NaLaTi2O6 (Pmm2)

The starting structure is that of BaTiO3 (P4mm), with Ba replaced by equal parts of Na and La in one ordered arrangement.

How was it computed?
We optimised the atoms and lattice with plane-wave LDA in VASP, keeping the symmetry. We then ran the hybrid HSEsol (VASP) on the result. For comparison we relaxed it with the machine-learned potential MACE-MPA-0.

Computing times, on virtual CPUs of a shared server
Method | k-points | One run
LDA (VASP) | 7×4×7 | 2.9 min on 1 CPU
r2SCAN (VASP) | 7×4×7 | 7.3 min on 2 CPUs
HSEsol (VASP) | 4×2×4 | 7.8 min on 8 CPUs
MACE-MPA-0 | n/a | under 1 s on 1 CPU
One run is the wall time to compute the 10-atom cell from scratch, at fixed geometry with those k-points, plus any analysis of its bands, orbitals and charges, which differs between methods.

A machine-learned potential finds that this structure, once disturbed, distorts and gains at least 16 meV per atom. The relaxed crystal lies within 0.1 Å of the higher symmetry P4/mmm. In a test of crystals so near a higher symmetry, about one in twenty had stopped over 1 meV per atom short of its minimum.

Where are the atoms?
{"space_group": "Pmm2 (No. 25)", "abc_angstrom": [3.818, 7.737, 3.819], "angles": [90, 90, 90], "sites": [["O", "2h", 0.5, 0.232, 0.9289], ["O", "1a", 0, 0, 0.9287], ["O", "2g", 0, 0.232, 0.4285], ["O", "1b", 0, 0.5, 0.929], ["Na", "1d", 0.5, 0.5, 0.425], ["Ti", "2g", 0, 0.259, 0.9276], ["La", "1c", 0.5, 0, 0.4276]]}

What does the calculation predict?
Property | LDA | HSEsol | MACE-MPA-0
Band gap (eV) | 1.93 | 3.47 | n/a
Formation energy (eV/atom) | −3.456 | n/a | −3.194
Volume per atom (Å³) | 11.28 | n/a | 11.99
Bulk modulus (GPa) | 206 | n/a | 144
Shear modulus (GPa) | 103 | n/a | 72

In LDA the gap is indirect; the valence edge is mainly O p; the conduction edge is mainly Ti d.

What has been measured?
A sample of this composition has been made, with a cell that fits R-3c (Jimenez et al., 2009).

What is known of its stability?
At 0 K, LDA finds no imaginary vibration at the zone centre, though MACE-MPA-0 finds it unstable, with imaginary vibration in a supercell of 40 atoms (down to 135i cm⁻¹).